Relaxed structures: YScInN3

A uniaxial stress strained YScInN3 along [0001]. Positive strain is tensile. The atoms and the rest of the lattice relaxed, so that the only stress is the imposed one.

YScInN3 (P3m1), -1% uniaxial strain along [0001], relaxed in PBEsol (VASP):
{"group": "P3m1", "cell": {"a": 3.329, "c": 7.87}, "sites": [["In", "1c", "2/3", "1/3", 0.6713], ["N", "1a", 0, 0, 0.5056], ["N", "1b", "1/3", "2/3", 0.8437], ["N", "1c", "2/3", "1/3", 0.1556], ["Sc", "1a", 0, 0, 0.9919], ["Y", "1b", "1/3", "2/3", 0.3319]]}

YScInN3 (P3m1), -2% uniaxial strain along [0001], relaxed in PBEsol (VASP):
{"group": "P3m1", "cell": {"a": 3.337, "c": 7.791}, "sites": [["In", "1c", "2/3", "1/3", 0.6713], ["N", "1a", 0, 0, 0.5057], ["N", "1b", "1/3", "2/3", 0.8438], ["N", "1c", "2/3", "1/3", 0.1556], ["Sc", "1a", 0, 0, 0.9917], ["Y", "1b", "1/3", "2/3", 0.3319]]}

YScInN3 (P3m1), -3% uniaxial strain along [0001], relaxed in PBEsol (VASP):
{"group": "P3m1", "cell": {"a": 3.345, "c": 7.711}, "sites": [["In", "1c", "2/3", "1/3", 0.6713], ["N", "1a", 0, 0, 0.5058], ["N", "1b", "1/3", "2/3", 0.8439], ["N", "1c", "2/3", "1/3", 0.1556], ["Sc", "1a", 0, 0, 0.9914], ["Y", "1b", "1/3", "2/3", 0.3319]]}

YScInN3 (P3m1), -3% uniaxial strain along [0001], other dimensions held, relaxed in PBEsol (VASP):
{"group": "P3m1", "cell": {"a": 3.322, "c": 7.711}, "sites": [["In", "1c", "2/3", "1/3", 0.6715], ["N", "1a", 0, 0, 0.5059], ["N", "1b", "1/3", "2/3", 0.8437], ["N", "1c", "2/3", "1/3", 0.1553], ["Sc", "1a", 0, 0, 0.9915], ["Y", "1b", "1/3", "2/3", 0.332]]}
